Relaxed structures: Cs2SrMgBi2

One point defect at a time was put into Cs2SrMgBi2: Cs vacancy; Bi interstitial; Cu interstitial. The perfect cell has 24 atoms. Its lattice was held, and the atoms relaxed.

Cs2SrMgBi2 (P-4m2), relaxed in r2SCAN+rVV10:
{"group": "P-4m2", "cell": {"a": 5.359, "c": 9.028}, "sites": [["Bi", "2g", 0, 0.5, 0.8012], ["Cs", "2g", 0, 0.5, 0.3603], ["Mg", "1b", 0.5, 0.5, 0], ["Sr", "1a", 0, 0, 0]]}

A neutral Cs vacancy in Cs2SrMgBi2 (P-4m2), 24-atom cell, spin-polarized, relaxed in r2SCAN:
23
Lattice="0 10.8071 0 -10.8071 0 0 5.4036 -5.4036 9.139" pbc="T T T"
Sr 0 0.077 0.058
Sr 0 5.327 0.058
Mg -8.12 8.105 0.05
Mg -2.687 8.105 0.05
Bi -8.075 -0.014 1.786
Bi -2.732 -0.014 1.786
Bi -8.075 5.418 1.786
Bi -2.732 5.418 1.786
Cs -5.404 2.702 3.322
Cs -5.404 8.105 3.281
Cs 0 8.105 3.26
Cs -2.629 0.11 5.801
Cs 2.629 0.11 5.801
Cs -2.629 5.294 5.801
Cs 2.629 5.294 5.801
Bi -5.404 -2.702 7.284
Bi 0 -2.702 7.275
Bi -5.404 2.702 7.445
Bi 0 2.702 7.462
Sr 0 -5.338 9.127
Mg -2.735 -2.702 9.13
Mg 2.735 -2.702 9.13
Sr 0 -0.065 9.127

A neutral Cs vacancy in Cs2SrMgBi2 (P-4m2), 24-atom cell, spin-polarized, relaxed in PBEsol:
23
Lattice="0 10.6605 0 -10.6605 0 0 5.3303 -5.3303 8.9835" pbc="T T T"
Mg -7.989 7.995 0.044
Mg -2.671 7.995 0.044
Sr 0 0.077 0.06
Sr 0 5.253 0.06
Bi -7.966 -0.012 1.792
Bi -2.695 -0.012 1.792
Bi -7.966 5.342 1.792
Bi -2.695 5.342 1.792
Cs -5.33 7.995 3.2
Cs 0 7.995 3.182
Cs -5.33 2.665 3.252
Cs -2.592 0.105 5.718
Cs 2.592 0.105 5.718
Cs -2.592 5.225 5.718
Cs 2.592 5.225 5.718
Bi -5.33 -2.665 7.123
Bi 0 -2.665 7.122
Bi -5.33 2.665 7.288
Bi 0 2.665 7.287
Sr 0 -5.275 8.97
Mg -2.687 -2.665 8.978
Mg 2.687 -2.665 8.978
Sr 0 -0.055 8.97

A neutral Cs vacancy in Cs2SrMgBi2 (P-4m2), 24-atom cell, spin-polarized, relaxed in r2SCAN+rVV10:
23
Lattice="0 10.7187 0 -10.7187 0 0 5.3593 -5.3593 9.0284" pbc="T T T"
Mg -8.049 8.039 0.041
Mg -2.669 8.039 0.041
Sr 0 0.078 0.064
Sr 0 5.282 0.064
Bi -8.006 -0.01 1.789
Bi -2.712 -0.01 1.789
Bi -8.006 5.37 1.789
Bi -2.712 5.37 1.789
Cs 0 8.039 3.236
Cs -5.359 2.68 3.306
Cs -5.359 8.039 3.254
Cs -2.609 0.107 5.719
Cs 2.609 0.107 5.719
Cs -2.609 5.253 5.719
Cs 2.609 5.253 5.719
Bi -5.359 -2.68 7.174
Bi 0 -2.68 7.172
Bi -5.359 2.68 7.337
Bi 0 2.68 7.324
Sr 0 -5.305 9.012
Mg -2.703 -2.68 9.025
Mg 2.703 -2.68 9.025
Sr 0 -0.055 9.012

A neutral Bi interstitial in Cs2SrMgBi2 (P-4m2), 24-atom cell, spin-polarized, relaxed in r2SCAN:
25
Lattice="0 10.8071 0 -10.8071 0 0 5.4036 -5.4036 9.139" pbc="T T T"
Sr -10.553 5.424 0.284
Sr -5.663 5.424 0.284
Bi -8.108 0.021 1.724
Bi -2.705 0.02 1.689
Bi -2.705 5.424 1.747
Bi -8.108 3.951 2.326
Bi -8.108 6.897 2.325
Cs -5.02 2.477 3.486
Cs -0.389 2.477 3.486
Cs -5.02 8.37 3.486
Cs -0.389 8.37 3.486
Cs -2.705 5.424 5.8
Cs 2.699 0.02 5.863
Cs 2.699 5.424 5.918
Cs -2.705 0.02 5.971
Bi -5.375 -2.593 7.391
Bi -0.034 -2.593 7.391
Bi -5.375 2.633 7.391
Bi -0.034 2.633 7.391
Mg -2.705 -2.961 8.981
Mg -2.705 3 8.981
Mg 2.699 -2.582 9.119
Mg 2.699 2.622 9.119
Sr -5.424 5.424 9.08
Sr 0.015 5.424 9.08

A neutral Bi interstitial in Cs2SrMgBi2 (P-4m2), 24-atom cell, spin-polarized, relaxed in PBEsol:
25
Lattice="0 10.6605 0 -10.6605 0 0 5.3303 -5.3303 8.9835" pbc="T T T"
Sr -10.394 5.35 0.292
Sr -5.602 5.35 0.292
Bi -2.668 0.02 1.678
Bi -2.668 5.35 1.743
Bi -7.998 0.02 1.756
Bi -7.998 3.869 2.315
Bi -7.998 6.832 2.315
Cs -4.938 2.451 3.414
Cs -0.398 2.451 3.414
Cs -4.937 8.248 3.414
Cs -0.399 8.248 3.414
Cs -2.668 5.35 5.711
Cs 2.662 0.019 5.779
Cs 2.662 5.35 5.828
Cs -2.668 0.02 5.872
Bi -5.308 -2.552 7.234
Bi -0.028 -2.552 7.234
Bi -5.308 2.592 7.233
Bi -0.028 2.592 7.233
Mg -2.668 -2.914 8.804
Mg -2.668 2.953 8.803
Sr -5.34 5.35 8.927
Sr 0.004 5.35 8.927
Mg 2.662 -2.551 8.963
Mg 2.662 2.59 8.962

A neutral Bi interstitial in Cs2SrMgBi2 (P-4m2), 24-atom cell, spin-polarized, relaxed in r2SCAN+rVV10:
25
Lattice="0 10.7187 0 -10.7187 0 0 5.3593 -5.3593 9.0284" pbc="T T T"
Sr -10.456 5.379 0.293
Sr -5.628 5.379 0.293
Bi -8.042 0.02 1.735
Bi -2.682 0.02 1.667
Bi -2.682 5.379 1.742
Bi -8.042 3.907 2.334
Bi -8.042 6.853 2.334
Cs -4.959 2.459 3.451
Cs -0.406 2.459 3.451
Cs -4.959 8.299 3.452
Cs -0.406 8.299 3.452
Cs -2.682 5.379 5.711
Cs 2.677 0.02 5.757
Cs -2.682 0.02 5.861
Cs 2.677 5.379 5.871
Bi -5.331 -2.564 7.283
Bi -0.034 -2.564 7.283
Bi -5.331 2.604 7.283
Bi -0.034 2.604 7.283
Mg -2.682 -2.929 8.868
Mg -2.682 2.969 8.868
Mg 2.677 -2.557 9.001
Mg 2.677 2.597 9.001
Sr -5.372 5.379 8.965
Sr 0.007 5.379 8.965

A neutral Cu interstitial in Cs2SrMgBi2 (P-4m2), 24-atom cell, relaxed in r2SCAN:
25
Lattice="0 10.8071 0 -10.8071 0 0 5.4036 -5.4036 9.139" pbc="T T T"
Mg -8.099 2.538 0.024
Mg -2.695 7.949 0.049
Mg -2.695 2.5 0.05
Sr -10.736 5.286 0.093
Sr -5.461 5.286 0.093
Sr -10.689 10.57 0.166
Sr -5.508 10.57 0.166
Bi -2.695 -0.151 1.791
Bi -2.695 5.305 1.789
Bi -8.099 5.856 1.99
Cu -8.099 8.541 2.002
Bi -8.099 0.31 2.141
Cs -5.33 2.713 3.331
Cs -0.061 2.713 3.331
Cs -5.125 7.997 3.545
Cs -0.265 7.997 3.545
Cs -2.695 -0.232 5.811
Cs -2.695 5.274 5.872
Cs 2.709 -0.221 6.004
Cs 2.709 5.291 5.978
Bi -5.378 2.545 7.302
Bi -0.012 2.545 7.302
Bi -5.375 -2.895 7.511
Bi -0.015 -2.895 7.511
Mg -2.695 2.349 8.706

A neutral Cu interstitial in Cs2SrMgBi2 (P-4m2), 24-atom cell, relaxed in PBEsol:
25
Lattice="0 10.6605 0 -10.6605 0 0 5.3303 -5.3303 8.9835" pbc="T T T"
Mg -2.659 7.87 0.027
Mg -2.659 2.482 0.084
Mg -7.989 2.563 0.094
Sr -5.347 5.243 0.076
Sr 0.03 5.243 0.076
Sr -10.53 10.423 0.172
Sr -5.448 10.423 0.172
Bi -2.659 -0.152 1.798
Bi -2.659 5.241 1.822
Bi -7.989 5.655 1.932
Cu -7.989 8.356 1.925
Bi -7.989 0.27 2.16
Cs -5.252 2.667 3.264
Cs -0.065 2.667 3.264
Cs -5.082 7.88 3.469
Cs -0.235 7.88 3.469
Cs -2.659 -0.239 5.721
Cs -2.659 5.228 5.803
Cs 2.672 -0.222 5.921
Cs 2.672 5.262 5.892
Bi -5.347 2.53 7.132
Bi 0.03 2.53 7.132
Bi -5.286 -2.845 7.378
Bi -0.031 -2.845 7.378
Mg -2.659 2.308 8.477

A neutral Cu interstitial in Cs2SrMgBi2 (P-4m2), 24-atom cell, relaxed in r2SCAN+rVV10:
25
Lattice="0 10.7187 0 -10.7187 0 0 5.3593 -5.3593 9.0284" pbc="T T T"
Mg -2.673 7.892 0.034
Mg -8.032 2.537 0.051
Mg -2.673 2.477 0.059
Sr -10.657 5.244 0.085
Sr -5.408 5.244 0.085
Sr -10.584 10.476 0.172
Sr -5.481 10.476 0.172
Bi -2.673 -0.143 1.78
Bi -2.673 5.27 1.787
Bi -8.032 5.762 1.972
Cu -8.032 8.456 1.988
Bi -8.032 0.314 2.161
Cs -5.279 2.705 3.3
Cs -0.067 2.705 3.3
Cs -5.085 7.94 3.511
Cs -0.261 7.94 3.511
Cs -2.673 -0.233 5.718
Cs -2.673 5.24 5.78
Cs 2.686 -0.237 5.934
Cs 2.686 5.253 5.888
Bi -5.346 2.525 7.188
Bi 0 2.525 7.188
Bi -5.324 -2.877 7.407
Bi -0.022 -2.877 7.407
Mg -2.673 2.329 8.584
